Relaxed structures: DyNiIn2

Films of DyNiIn2 with (001) faces were cut to different thicknesses. Each has the bulk's composition, and bare surfaces. The in-plane lattice was held at the bulk's, and all atoms relaxed.

DyNiIn2 (Cmcm), spin-polarized, relaxed in r2SCAN (VASP):
{"group": "Cmcm", "cell": {"a": 4.329, "b": 10.407, "c": 7.423}, "sites": [["Dy", "4c", 0, 0.0667, 0.75], ["In", "8f", 0, 0.3538, 0.5507], ["Ni", "4c", 0, 0.214, 0.25]]}

The (001) surface of DyNiIn2 (Cmcm), 3.7 Å film, spin-polarized, relaxed in PBEsol (our DFT code):
4
Lattice="5.5337 0 0 -1.6601 3.9519 0 0 0 15.951" pbc="T T F"
In 3.317 1.394 6.511
Dy 0.586 0.246 7.976
Ni 1.935 3.138 7.976
In 3.317 1.394 9.44

The (001) surface of DyNiIn2 (Cmcm), 3.7 Å film, spin-polarized, relaxed in r2SCAN (VASP):
4
Lattice="5.6394 0.0204 0 -1.6773 3.9927 0 0 0 15.951" pbc="T T F"
In 3.379 1.42 6.528
Dy 0.594 0.25 7.976
Ni 2.001 3.189 7.976
In 3.379 1.42 9.423

The (001) surface of DyNiIn2 (Cmcm), 7.4 Å film, spin-polarized, relaxed in PBEsol (our DFT code):
8
Lattice="5.5337 0 0 -1.6601 3.9519 0 0 0 19.6578" pbc="T T F"
In 3.259 1.369 6.544
Dy 0.545 0.229 7.856
Ni 1.79 3.077 7.878
In 3.319 1.394 9.526
In 0.555 2.558 10.132
Ni 2.083 0.875 11.78
Dy 3.328 3.723 11.801
In 0.614 2.583 13.113
